Computed properties of Fe3CoNi2P3 (Amm2)

This crystal was modelled from Mn3CoNi2P3 (Amm2; itself made from MnNiP by substitution) by replacing Mn by Fe.

We optimised the atoms and lattice with plane-wave PBE in GPAW, keeping the symmetry. For comparison we relaxed it with the machine-learned potential PET-OMat-S.

Computing times, on virtual CPUs of a shared server
Method | k-points | One run
PBE (GPAW) | 9×6×6 | 4.2 min on 8 CPUs
PET-OMat-S | n/a | under 1 s on 1 CPU
One run is the wall time to compute the 9-atom cell from scratch, at fixed geometry with those k-points, plus any analysis of its bands, orbitals and charges, which differs between methods.

The density of states is a broadened average over interpolated bands, and can be 20% or more from the value at the Fermi level itself. The formation energy's elemental references include orthorhombic P. The spins were started parallel, and another order may lie lower.

Orthorhombic, Amm2 (No. 38), with a = 3.445 Å, b = 10.020 Å, c = 5.756 Å
P 2a (0, 0, 0.007), 4e (1/2, 0.1652, 0.496)
Fe 4d (0, 0.2017, 0.201), 2a (0, 0, 0.601)
Co 2b (1/2, 0, 0.256)
Ni 4e (1/2, 0.3711, 0.371)

Property | PBE | PET-OMat-S
Formation energy (eV/atom) | −0.483 | −0.495
Spin moment per atom (μB) | 0.52 | n/a
Volume per atom (Å³) | 11.04 | 11.01
Bulk modulus (GPa) | n/a | 196
Density of states at E_F (states/eV per atom) | 0.80 | n/a

It has no band gap in PBE, and the states at the Fermi level are mainly Fe d.

At 0 K, PET-OMat-S finds no imaginary vibration in a supercell of 18 atoms.